Relaxed structures: PtPd4Cu4

Films of PtPd4Cu4 with (001) faces were cut to different thicknesses. Each has the bulk's composition, and bare surfaces. Indices refer to the conventional cell of the ordered crystal (I4/mmm). The in-plane lattice was held at the bulk's, and all atoms relaxed.

The (001) surface of PtPd4Cu4 (I4/mmm), 3.7 Å film, relaxed in r2SCAN:
18
Lattice="8.0902 0 0 0 8.0902 0 0 0 14.8548" pbc="T T F"
Pd 4.045 1.397 6.504
Pd 1.397 4.045 6.504
Pd 6.693 4.045 6.504
Pd 4.045 6.693 6.504
Cu 1.416 1.416 6.55
Cu 6.674 1.416 6.55
Cu 1.416 6.674 6.55
Cu 6.674 6.674 6.55
Pt 4.045 4.045 6.783
Pt 0 0 8.072
Cu 2.629 2.629 8.305
Cu 5.461 2.629 8.305
Cu 2.629 5.461 8.305
Cu 5.461 5.461 8.305
Pd 2.648 0 8.35
Pd 5.442 0 8.35
Pd 0 2.648 8.35
Pd 0 5.442 8.35

The (001) surface of PtPd4Cu4 (I4/mmm), 3.7 Å film, relaxed in PBEsol:
18
Lattice="8.0365 0 0 0 8.0365 0 0 0 14.8548" pbc="T T F"
Cu 1.4 1.4 6.549
Pd 4.018 1.388 6.517
Cu 6.636 1.4 6.549
Pd 1.388 4.018 6.517
Pd 6.649 4.018 6.517
Cu 1.4 6.636 6.549
Pd 4.018 6.649 6.517
Cu 6.636 6.636 6.549
Pt 4.018 4.018 6.76
Pt 0 0 8.095
Pd 2.631 0 8.338
Pd 5.406 0 8.338
Pd 0 2.631 8.338
Cu 2.618 2.618 8.306
Cu 5.419 2.618 8.306
Pd 0 5.406 8.338
Cu 2.618 5.419 8.306
Cu 5.419 5.419 8.306

The (001) surface of PtPd4Cu4 (I4/mmm), 5.6 Å film, relaxed in r2SCAN:
27
Lattice="8.0902 0 0 0 8.0902 0 0 0 16.7097" pbc="T T F"
Pd 4.045 1.417 6.438
Pd 1.417 4.045 6.438
Pd 6.673 4.045 6.438
Pd 4.045 6.673 6.438
Pt 4.045 4.045 6.566
Cu 1.394 1.394 6.665
Cu 6.696 1.394 6.665
Cu 1.394 6.696 6.665
Cu 6.696 6.696 6.665
Pt 0 0 8.355
Pd 2.715 0 8.355
Pd 5.376 0 8.355
Pd 0 2.715 8.355
Cu 2.717 2.717 8.355
Cu 5.374 2.717 8.355
Pd 0 5.376 8.355
Cu 2.717 5.374 8.355
Cu 5.374 5.374 8.355
Cu 1.394 1.394 10.045
Cu 6.696 1.394 10.045
Cu 1.394 6.696 10.045
Cu 6.696 6.696 10.045
Pt 4.045 4.045 10.144
Pd 4.045 1.417 10.272
Pd 1.417 4.045 10.272
Pd 6.673 4.045 10.272
Pd 4.045 6.673 10.272

The (001) surface of PtPd4Cu4 (I4/mmm), 5.6 Å film, relaxed in PBEsol:
27
Lattice="8.0365 0 0 0 8.0365 0 0 0 16.7097" pbc="T T F"
Pd 4.018 1.402 6.454
Pd 1.402 4.018 6.454
Pd 6.635 4.018 6.454
Pd 4.018 6.635 6.454
Pt 4.018 4.018 6.576
Cu 1.379 1.379 6.658
Cu 6.658 1.379 6.658
Cu 1.379 6.658 6.658
Cu 6.658 6.658 6.658
Pt 0 0 8.355
Pd 2.695 0 8.355
Pd 5.342 0 8.355
Pd 0 2.695 8.355
Cu 2.695 2.695 8.355
Cu 5.342 2.695 8.355
Pd 0 5.342 8.355
Cu 2.695 5.342 8.355
Cu 5.342 5.342 8.355
Cu 1.379 1.379 10.051
Cu 6.658 1.379 10.051
Pt 4.018 4.018 10.133
Cu 1.379 6.658 10.051
Cu 6.658 6.658 10.051
Pd 4.018 1.402 10.255
Pd 1.402 4.018 10.255
Pd 6.635 4.018 10.255
Pd 4.018 6.635 10.255

The (001) surface of PtPd4Cu4 (I4/mmm), 7.4 Å film, relaxed in r2SCAN:
36
Lattice="8.0902 0 0 0 8.0902 0 0 0 18.5645" pbc="T T F"
Pd 4.045 1.43 6.451
Pd 1.43 4.045 6.451
Pd 6.661 4.045 6.451
Pd 4.045 6.661 6.451
Cu 1.413 1.413 6.602
Cu 6.677 1.413 6.602
Cu 1.413 6.677 6.602
Cu 6.677 6.677 6.602
Pt 4.045 4.045 6.657
Pt 0 0 8.235
Pd 2.683 0 8.317
Pd 5.407 0 8.317
Pd 0 2.683 8.317
Pd 0 5.407 8.317
Cu 2.702 2.702 8.404
Cu 5.388 2.702 8.404
Cu 2.702 5.388 8.404
Cu 5.388 5.388 8.404
Cu 1.343 1.343 10.16
Cu 6.748 1.343 10.16
Pd 4.045 1.362 10.248
Pd 1.362 4.045 10.248
Pd 6.729 4.045 10.248
Cu 1.343 6.748 10.16
Pd 4.045 6.729 10.248
Cu 6.748 6.748 10.16
Pt 4.045 4.045 10.33
Pt 0 0 11.907
Cu 2.632 2.632 11.962
Cu 5.458 2.632 11.962
Cu 2.632 5.458 11.962
Cu 5.458 5.458 11.962
Pd 2.615 0 12.114
Pd 5.475 0 12.114
Pd 0 2.615 12.114
Pd 0 5.475 12.114

The (001) surface of PtPd4Cu4 (I4/mmm), 7.4 Å film, relaxed in PBEsol:
36
Lattice="8.0365 0 0 0 8.0365 0 0 0 18.5645" pbc="T T F"
Pd 4.018 1.412 6.478
Pd 1.412 4.018 6.478
Pd 6.625 4.018 6.478
Pd 4.018 6.625 6.478
Cu 1.394 1.394 6.608
Cu 6.642 1.394 6.608
Cu 1.394 6.642 6.608
Cu 6.642 6.642 6.608
Pt 4.018 4.018 6.655
Pt 0 0 8.261
Pd 2.665 0 8.326
Pd 5.372 0 8.326
Pd 0 2.665 8.326
Pd 0 5.372 8.326
Cu 2.683 2.683 8.401
Cu 5.354 2.683 8.401
Cu 2.683 5.354 8.401
Cu 5.354 5.354 8.401
Cu 1.335 1.335 10.163
Cu 6.701 1.335 10.163
Pd 4.018 1.353 10.239
Pd 1.353 4.018 10.239
Pd 6.683 4.018 10.239
Cu 1.335 6.701 10.163
Pd 4.018 6.683 10.239
Cu 6.701 6.701 10.163
Pt 4.018 4.018 10.304
Pt 0 0 11.909
Cu 2.624 2.624 11.957
Cu 5.412 2.624 11.957
Cu 2.624 5.412 11.957
Cu 5.412 5.412 11.957
Pd 2.606 0 12.087
Pd 5.43 0 12.087
Pd 0 2.606 12.087
Pd 0 5.43 12.087
